Relaxed structures: Al5InGa2Sb2As6

A uniaxial stress strained Al5InGa2Sb2As6 along [010]. Positive strain is tensile. Indices refer to the conventional cell of the ordered crystal (Pm). The atoms and the rest of the lattice relaxed, so that the only stress is the imposed one.

Al5InGa2Sb2As6 (Pm), relaxed in PBE+rVV10L (VASP):
{"group": "Pm", "cell": {"a": 5.874, "b": 4.171, "c": 16.684, "beta": 90.2}, "sites": [["Al", "1a", 0.2258, 0, 0.8676], ["Al", "1a", 0.2608, 0, 0.1232], ["Al", "1b", 0.7203, 0.5, 0.2577], ["Al", "1b", 0.7562, 0.5, 0.5007], ["Al", "1b", 0.7606, 0.5, 0.7361], ["As", "1a", 0.0319, 0, 0.9993], ["As", "1a", 0.9966, 0, 0.7416], ["As", "1a", 0.9968, 0, 0.5037], ["As", "1b", 0.4895, 0.5, 0.1335], ["As", "1b", 0.4957, 0.5, 0.383], ["As", "1b", 0.5, 0.5, 0.6192], ["Ga", "1a", 0.2546, 0, 0.3852], ["Ga", "1a", 0.2571, 0, 0.6229], ["In", "1b", 0.7603, 0.5, 0.007], ["Sb", "1a", 0.9954, 0, 0.2536], ["Sb", "1b", 0.4983, 0.5, 0.8657]]}

Al5InGa2Sb2As6 (Pm), -2% uniaxial strain along [010], relaxed in PBEsol (GPAW):
{"group": "Pm", "cell": {"a": 5.884, "b": 4.057, "c": 16.567, "beta": 90.18}, "sites": [["Al", "1a", 0.2244, 0, 0.868], ["Al", "1a", 0.2588, 0, 0.1232], ["Al", "1b", 0.7199, 0.5, 0.2576], ["Al", "1b", 0.755, 0.5, 0.5007], ["Al", "1b", 0.7588, 0.5, 0.7366], ["As", "1a", 0.0307, 0, 0.9994], ["As", "1a", 0.9986, 0, 0.7417], ["As", "1a", 0.9988, 0, 0.5036], ["As", "1b", 0.4925, 0.5, 0.133], ["As", "1b", 0.4968, 0.5, 0.3829], ["As", "1b", 0.5009, 0.5, 0.6193], ["Ga", "1a", 0.253, 0, 0.3847], ["Ga", "1a", 0.256, 0, 0.6229], ["In", "1b", 0.7575, 0.5, 0.0067], ["Sb", "1a", 0.9979, 0, 0.2536], ["Sb", "1b", 0.5002, 0.5, 0.8661]]}

Al5InGa2Sb2As6 (Pm), -1% uniaxial strain along [010], relaxed in PBEsol (GPAW):
{"group": "Pm", "cell": {"a": 5.856, "b": 4.098, "c": 16.561, "beta": 90.18}, "sites": [["Al", "1a", 0.2254, 0, 0.868], ["Al", "1a", 0.2597, 0, 0.1232], ["Al", "1b", 0.7207, 0.5, 0.2575], ["Al", "1b", 0.7556, 0.5, 0.5007], ["Al", "1b", 0.7595, 0.5, 0.7366], ["As", "1a", 0.0301, 0, 0.9994], ["As", "1a", 0.9977, 0, 0.7417], ["As", "1a", 0.9979, 0, 0.5036], ["As", "1b", 0.4915, 0.5, 0.1329], ["As", "1b", 0.4962, 0.5, 0.3828], ["As", "1b", 0.5002, 0.5, 0.6194], ["Ga", "1a", 0.2537, 0, 0.3848], ["Ga", "1a", 0.2565, 0, 0.6229], ["In", "1b", 0.7588, 0.5, 0.0068], ["Sb", "1a", 0.9971, 0, 0.2536], ["Sb", "1b", 0.4994, 0.5, 0.8662]]}

Al5InGa2Sb2As6 (Pm), +1% uniaxial strain along [010], relaxed in PBEsol (GPAW):
{"group": "Pm", "cell": {"a": 5.8, "b": 4.181, "c": 16.552, "beta": 90.18}, "sites": [["Al", "1a", 0.2272, 0, 0.8679], ["Al", "1a", 0.2615, 0, 0.1232], ["Al", "1b", 0.7222, 0.5, 0.2573], ["Al", "1b", 0.7567, 0.5, 0.5006], ["Al", "1b", 0.7609, 0.5, 0.7366], ["As", "1a", 0.0289, 0, 0.9994], ["As", "1a", 0.9959, 0, 0.7418], ["As", "1a", 0.9961, 0, 0.5036], ["As", "1b", 0.4896, 0.5, 0.1328], ["As", "1b", 0.4949, 0.5, 0.3827], ["As", "1b", 0.4989, 0.5, 0.6194], ["Ga", "1a", 0.2551, 0, 0.3848], ["Ga", "1a", 0.2575, 0, 0.623], ["In", "1b", 0.7614, 0.5, 0.0069], ["Sb", "1a", 0.9954, 0, 0.2536], ["Sb", "1b", 0.4978, 0.5, 0.8663]]}

Al5InGa2Sb2As6 (Pm), +2% uniaxial strain along [010], relaxed in PBEsol (GPAW):
{"group": "Pm", "cell": {"a": 5.77, "b": 4.223, "c": 16.548, "beta": 90.18}, "sites": [["Al", "1a", 0.2281, 0, 0.8679], ["Al", "1a", 0.2624, 0, 0.1232], ["Al", "1b", 0.7229, 0.5, 0.2572], ["Al", "1b", 0.7572, 0.5, 0.5006], ["Al", "1b", 0.7616, 0.5, 0.7366], ["As", "1a", 0.0283, 0, 0.9994], ["As", "1a", 0.995, 0, 0.7419], ["As", "1a", 0.9952, 0, 0.5036], ["As", "1b", 0.4887, 0.5, 0.1327], ["As", "1b", 0.4943, 0.5, 0.3826], ["As", "1b", 0.4982, 0.5, 0.6194], ["Ga", "1a", 0.2558, 0, 0.3849], ["Ga", "1a", 0.258, 0, 0.623], ["In", "1b", 0.7627, 0.5, 0.0069], ["Sb", "1a", 0.9946, 0, 0.2535], ["Sb", "1b", 0.497, 0.5, 0.8664]]}

Al5InGa2Sb2As6 (Pm), +2% uniaxial strain along [010], relaxed in PBE+rVV10L (VASP):
{"group": "Pm", "cell": {"a": 5.817, "b": 4.255, "c": 16.678, "beta": 90.19}, "sites": [["Al", "1a", 0.2276, 0, 0.8676], ["Al", "1a", 0.2625, 0, 0.1232], ["Al", "1b", 0.7218, 0.5, 0.2575], ["Al", "1b", 0.7572, 0.5, 0.5007], ["Al", "1b", 0.7619, 0.5, 0.7362], ["As", "1a", 0.0307, 0, 0.9993], ["As", "1a", 0.9948, 0, 0.7418], ["As", "1a", 0.9951, 0, 0.5036], ["As", "1b", 0.4876, 0.5, 0.1334], ["As", "1b", 0.4947, 0.5, 0.3829], ["As", "1b", 0.4989, 0.5, 0.6193], ["Ga", "1a", 0.2559, 0, 0.3852], ["Ga", "1a", 0.2579, 0, 0.623], ["In", "1b", 0.7628, 0.5, 0.0071], ["Sb", "1a", 0.9938, 0, 0.2535], ["Sb", "1b", 0.4967, 0.5, 0.8658]]}

Al5InGa2Sb2As6 (Pm), +2% uniaxial strain along [010], other dimensions held, relaxed in PBEsol (GPAW):
{"group": "Pm", "cell": {"a": 5.828, "b": 4.223, "c": 16.556, "beta": 90.18}, "sites": [["Al", "1a", 0.2282, 0, 0.868], ["Al", "1a", 0.2623, 0, 0.1232], ["Al", "1b", 0.7231, 0.5, 0.2571], ["Al", "1b", 0.7569, 0.5, 0.5006], ["Al", "1b", 0.7613, 0.5, 0.7367], ["As", "1a", 0.0279, 0, 0.9995], ["As", "1a", 0.9953, 0, 0.742], ["As", "1a", 0.9956, 0, 0.5035], ["As", "1b", 0.4891, 0.5, 0.1326], ["As", "1b", 0.4945, 0.5, 0.3825], ["As", "1b", 0.4984, 0.5, 0.6195], ["Ga", "1a", 0.2557, 0, 0.3848], ["Ga", "1a", 0.2577, 0, 0.623], ["In", "1b", 0.7627, 0.5, 0.0068], ["Sb", "1a", 0.9945, 0, 0.2535], ["Sb", "1b", 0.4967, 0.5, 0.8664]]}
